Trigonal Hf4S3Se2Te3 from first principles

Hf4S3Se2Te3 was derived from Mo4S3Se2Te3 (P3m1; itself made from MoTe2 by substitution) by replacing Mo by Hf.

Method
We optimised the atoms and lattice with plane-wave r2SCAN+rVV10 in our DFT code, keeping the symmetry. For comparison we relaxed it with rVV10 (our DFT code).

Computing times, on virtual CPUs of a shared AMD EPYC server
Method | k-points | One run
r2SCAN+rVV10 (our DFT code) | 10×10×1 | 77 s on 2 CPUs
r2SCAN+rVV10 (VASP) | 10×10×1 | not given
rVV10 (our DFT code) | 10×10×1 | 74 s on 1 CPU
SCAN (VASP) | 10×10×1 | not given
SCAN+rVV10 (VASP) | 10×10×1 | not given
HSE06 (our DFT code) | 6×6×1 | 2.4 min on 4 CPUs
One run is the wall time to compute the 12-atom cell from scratch, at fixed geometry with those k-points, plus any analysis of its bands, orbitals and charges, which differs between methods.

The formation energy's elemental references include the S8 molecule. The density of states is a broadened average over interpolated bands, and can be 20% or more from the value at the Fermi level itself.

Structure
data_Hf4S3Se2Te3
_symmetry_space_group_name_H-M 'P3m1'
_symmetry_Int_Tables_number 156
_cell_length_a 3.683
_cell_length_b 3.683
_cell_length_c 26.556
_cell_angle_alpha 90
_cell_angle_beta 90
_cell_angle_gamma 120
loop_
_atom_site_label
_atom_site_fract_x
_atom_site_fract_y
_atom_site_fract_z
S1 0 0 0.8169
S2 0.3333 0.6667 0.7026
S3 0 0 0.9315
Se1 0.3333 0.6667 0.049
Se2 0.3333 0.6667 0.1738
Hf1 0 0 0.1111
Hf2 0.3333 0.6667 0.3715
Hf3 0 0 0.6504
Hf4 0.3333 0.6667 0.8743
Te1 0 0 0.2999
Te2 0 0 0.4431
Te3 0.3333 0.6667 0.5758

Properties
Property | Method and value
Formation energy (eV/atom) | r2SCAN+rVV10 gives −1.228, rVV10 gives −1.031
Volume per atom (Å³) | r2SCAN+rVV10 gives 26.00, rVV10 gives 26.38
Density of states within 0.4 eV of E_F (states/eV per atom) | r2SCAN+rVV10 gives 0.32, rVV10 gives 0.44

It has no band gap in r2SCAN+rVV10, and the states at the Fermi level are mainly Hf d and Te p.